Relaxed structures: AuAg4Sn

Films of AuAg4Sn were cut with (010) or (110) faces. Each has the bulk's composition, and bare surfaces. Indices refer to the conventional cell of the ordered crystal (Amm2). The in-plane lattice was held at the bulk's, and all atoms relaxed.

AuAg4Sn (Amm2), relaxed in PBEsol:
{"group": "Amm2", "cell": {"a": 4.692, "b": 3.081, "c": 14.787}, "sites": [["Ag", "2a", 0, 0, 0.0014], ["Ag", "2a", 0, 0, 0.6732], ["Ag", "2b", 0.5, 0, 0.2225], ["Ag", "2b", 0.5, 0, 0.8828], ["Au", "2a", 0, 0, 0.3358], ["Sn", "2b", 0.5, 0, 0.5531]]}

The (010) surface of AuAg4Sn (Amm2), 9.2 Å film, relaxed in r2SCAN:
36
Lattice="15.0249 0 0 0 4.7406 0 0 0 20.7001" pbc="T T F"
Ag 3.746 2.37 6.342
Sn 14.119 2.37 6.426
Au 2.333 0 6.604
Ag 7.804 0 6.693
Ag 12.489 0 6.784
Sn 6.443 2.37 6.841
Ag 9.272 2.37 7.03
Ag 4.996 0 7.617
Ag 1.517 2.37 7.948
Ag 14.918 0 8.171
Ag 11.804 2.37 8.22
Au 10.13 0 8.313
Ag 4.312 2.37 9.227
Au 2.58 0 9.434
Ag 7.526 0 9.486
Sn 14.249 2.37 9.79
Ag 12.515 0 9.888
Ag 9.401 2.37 9.853
Ag 5.002 0 10.812
Ag 1.889 2.37 10.847
Sn 6.737 2.37 10.91
Ag 0.013 0 11.214
Au 10.092 0 11.266
Ag 11.824 2.37 11.473
Au 2.617 0 12.388
Ag 7.405 0 12.53
Ag 4.292 2.37 12.48
Ag 9.029 2.37 12.752
Ag 12.509 0 13.083
Ag 1.76 2.37 13.67
Ag 4.976 0 13.916
Sn 13.956 2.37 13.859
Ag 0.292 0 14.007
Au 9.845 0 14.096
Sn 6.606 2.37 14.274
Ag 11.259 2.37 14.358

The (010) surface of AuAg4Sn (Amm2), 9.2 Å film, relaxed in PBEsol:
36
Lattice="14.7879 0 0 0 4.6921 0 0 0 20.7001" pbc="T T F"
Sn 13.943 2.346 6.429
Ag 7.689 0 6.623
Ag 3.823 2.346 6.614
Au 2.382 0 6.844
Ag 12.317 0 6.762
Ag 9.246 2.346 6.783
Sn 6.502 2.346 7.421
Ag 4.94 0 7.867
Ag 1.493 2.346 8.073
Au 9.952 0 8.198
Ag 14.68 0 8.192
Ag 11.613 2.346 8.181
Ag 7.353 0 9.451
Ag 4.076 2.346 9.456
Au 2.41 0 9.632
Ag 9.113 2.346 9.635
Ag 12.28 0 9.787
Sn 13.974 2.346 9.797
Ag 4.886 0 10.913
Sn 6.58 2.346 10.903
Au 9.804 0 11.068
Ag 1.719 2.346 11.065
Ag 14.747 0 11.249
Ag 11.47 2.346 11.244
Au 2.558 0 12.502
Ag 7.286 0 12.509
Ag 4.219 2.346 12.519
Ag 8.886 2.346 12.628
Ag 12.334 0 12.834
Sn 13.896 2.346 13.279
Ag 4.923 0 13.938
Au 9.776 0 13.856
Ag 1.852 2.346 13.917
Ag 0.296 0 14.078
Ag 11.216 2.346 14.086
Sn 6.549 2.346 14.271

The (110) surface of AuAg4Sn (Amm2), 7.7 Å film, relaxed in r2SCAN:
36
Lattice="15.0249 0 0 0 5.6726 0 0 0 19.4374" pbc="T T F"
Sn 14.541 5.168 6.646
Au 2.053 0.809 6.822
Ag 2.042 3.638 6.795
Ag 11.961 0.935 6.916
Ag 11.985 3.764 6.922
Ag 14.504 2.348 6.975
Sn 7.061 3.644 7.019
Ag 7.035 0.843 7.364
Ag 4.501 2.244 7.416
Ag 4.495 5.083 7.366
Au 9.573 2.363 7.57
Ag 9.607 5.206 7.587
Au 2.257 2.225 9.299
Ag 2.27 5.041 9.318
Ag 12.161 2.34 9.411
Ag 14.712 3.749 9.526
Ag 12.171 5.168 9.452
Sn 14.736 0.915 9.556
Ag 7.2 2.229 9.911
Sn 7.224 5.062 9.881
Ag 4.658 0.81 9.986
Ag 4.648 3.637 10.027
Ag 9.783 0.937 10.119
Au 9.77 3.752 10.139
Ag 2.095 0.772 11.851
Au 2.061 3.615 11.867
Ag 12.013 3.734 12.022
Ag 12.007 0.895 12.072
Ag 14.547 5.134 12.073
Sn 14.574 2.334 12.418
Ag 4.472 2.214 12.515
Ag 6.992 3.629 12.462
Ag 4.448 5.043 12.521
Ag 9.554 2.339 12.642
Au 9.566 5.168 12.616
Sn 7.028 0.81 12.792

The (110) surface of AuAg4Sn (Amm2), 7.7 Å film, relaxed in PBEsol:
36
Lattice="14.7879 0 0 0 5.6131 0 0 0 19.4374" pbc="T T F"
Ag 11.818 0.896 6.827
Ag 11.831 3.689 6.824
Sn 14.357 5.073 6.815
Ag 2.078 3.608 6.937
Sn 6.973 3.595 6.884
Au 2.064 0.809 6.988
Ag 6.969 0.818 7.183
Ag 14.322 2.293 7.186
Au 9.442 2.3 7.509
Ag 9.473 5.112 7.495
Ag 4.492 2.222 7.618
Ag 4.478 5.033 7.574
Ag 11.91 2.294 9.274
Ag 11.9 5.087 9.298
Au 2.125 2.224 9.411
Ag 2.152 5.008 9.426
Sn 14.401 0.869 9.736
Ag 7.001 2.231 9.7
Ag 14.395 3.684 9.738
Sn 7.007 5.046 9.701
Ag 9.546 0.907 10.012
Au 9.519 3.692 10.026
Ag 4.506 0.828 10.14
Ag 4.516 3.621 10.163
Ag 11.886 3.693 11.819
Ag 2.079 0.804 11.942
Ag 11.872 0.882 11.863
Au 2.048 3.615 11.928
Ag 6.928 3.622 12.251
Ag 14.363 5.097 12.254
Au 9.458 5.107 12.449
Ag 9.472 2.307 12.501
Sn 6.963 0.842 12.623
Ag 4.437 2.227 12.613
Sn 14.367 2.32 12.554
Ag 4.424 5.019 12.611
